Crystal record: Sn2Cd2SeTe3 (P3m1)

This crystal was built from Sn2Hg2SeTe3 (P3m1; itself made from Ga2SeS by substitution) by replacing Hg by Cd.

How was it computed?
VASP relaxed the cell in rev-vdW-DF2, with PBE PAW potentials (Se, Cd, Sn_d, Te), a 450 eV cutoff, Gaussian smearing of 0.1 eV. That geometry also served for MVS (VASP). A copy was also relaxed with r2SCAN+rVV10 (VASP).

Computing times, on virtual CPUs of a shared Intel Xeon server
Method | k-points | One run
rev-vdW-DF2 (VASP) | 9×9×2 | 3 min on 2 CPUs
MVS (VASP) | 9×9×2 | 8.4 min on 2 CPUs
r2SCAN+rVV10 (VASP) | 9×9×2 | 3.4 min on 12 CPUs
One run is the wall time to compute the 8-atom cell from scratch, at fixed geometry with those k-points, plus any analysis of its bands, orbitals and charges, which differs between methods.

A machine-learned potential finds that this structure, once disturbed, distorts and gains at least 162 meV per atom. Spin-orbit coupling is left out of the properties listed below, though the crystal holds Te. MVS is the meta-GGA “made very simple”, a forerunner of SCAN. A review of the runs doubts the volume per atom, band gap and formation energy from r2SCAN+rVV10 (VASP), as this method may have relaxed the cell to another structure than the given one.

Where are the atoms?
The crystal is trigonal (P3m1). Its primitive cell in extended XYZ format, in Å:
8
Lattice="4.4178 0 0 -2.2089 3.8259 0 0 0 17.7704" pbc="T T T"
Se 0 0 6.705
Sn 0 0 11.38
Sn 0 0 15.124
Te 2.209 1.275 16.705
Te 0 0 2.058
Te 2.209 1.275 9.804
Cd 2.209 1.275 6.268
Cd 2.209 1.275 3.038

Sn has 3 Te at 3.00 Å.

What does the calculation predict?
Method | Band gap (eV) | Formation energy (eV/atom) | Volume per atom (Å³)
rev-vdW-DF2 | 0.00 | −0.140 | 37.54
MVS | 0.69 | n/a | n/a
r2SCAN+rVV10 | 0.00 | −0.209 | 36.67

It has no band gap in rev-vdW-DF2.